Magnetic moments of YMnB4 (Pbam)

The starting structure is Materials Project mp-1191988.

Method
VASP relaxed the atoms and the lattice in PBE, with PBE PAW potentials (B, Mn_pv, Y_sv), a 520 eV cutoff, Gaussian smearing of 0.1 eV and 5×2×8 k-points along the computed cell's own vectors. The spins are collinear and spin–orbit coupling is left out, so no moment has an orbital part. An atom's moment is the part within a sphere round it, so the atoms' moments needn't add up to the cell's. In a test, such moments on V to Ni lay typically 0.2 to 0.4 μB from measured ordered moments. In a test, a search of spin orders like the one below ended with antiparallel spins for three in four known antiferromagnets, and with parallel ones for seven in eight ferromagnets.

Computing times, on virtual CPUs of a shared Intel Xeon server
Method | k-points | Work | Runs | Total CPU time
PBE (VASP) | 5×2×8 | 1 cell of 24 atoms, relaxed | 4 | 3 h
A total includes any relaxation, mostly from another method's geometry, and further runs for band edges, spin states, other properties or references, whose cells and meshes can differ.

The PBE formation energy is against the pure elements, each relaxed by the same method, and has no fitted corrections. In a test on known compounds, such values lay typically 0.05 eV per atom from measured enthalpies, and over 0.18 in one case of ten. It doesn't show whether the crystal is stable against other compounds.

Structure
The crystal is orthorhombic (Pbam). Its 24-atom cell in POSCAR format:
YMnB4
1.0
5.9053 0 0
0 11.4217 0
0 0 3.4038
B Mn Y
16 4 4
Direct
0.7807 0.1835 0.5
0.2193 0.8165 0.5
0.2807 0.3165 0.5
0.7193 0.6835 0.5
0.8617 0.0322 0.5
0.1383 0.9678 0.5
0.3617 0.4678 0.5
0.6383 0.5322 0.5
0.8879 0.4538 0.5
0.1121 0.5462 0.5
0.3879 0.0462 0.5
0.6121 0.9538 0.5
0.9751 0.3092 0.5
0.0249 0.6908 0.5
0.4751 0.1908 0.5
0.5249 0.8092 0.5
0.6272 0.0837 0
0.3728 0.9163 0
0.1272 0.4163 0
0.8728 0.5837 0
0.626 0.3496 0
0.374 0.6504 0
0.126 0.1504 0
0.874 0.8496 0

Spin moments in μB, in the same order of atoms:
PBE: −0.01 −0.01 −0.01 −0.01 0.00 0.00 0.00 0.00 −0.02 −0.02 −0.02 −0.02 −0.01 −0.01 −0.01 −0.01 0.98 0.98 0.98 0.98 −0.03 −0.03 −0.03 −0.03

Results
Property | Method and value
Net spin moment of the 24-atom cell | PBE gives 3.64 μB
Formation energy | PBE gives −0.654 eV/atom
Volume | PBE gives 9.57 Å³ per atom

In PBE the state given has parallel spins, and no gap or one of under 0.1 eV. Its spins started with sizes of 4 μB on Mn. The crystal was first relaxed from a start with parallel spins, and two other patterns of signs were then tried at that geometry. The first state is the one given. The nearest other had antiparallel spins that cancel, and lay 6 meV per atom of Mn above it. So small a difference leaves the true order open. The relaxation kept the symmetry of the atoms and their starting spins. Any distortions of under 0.02 Å were then averaged out.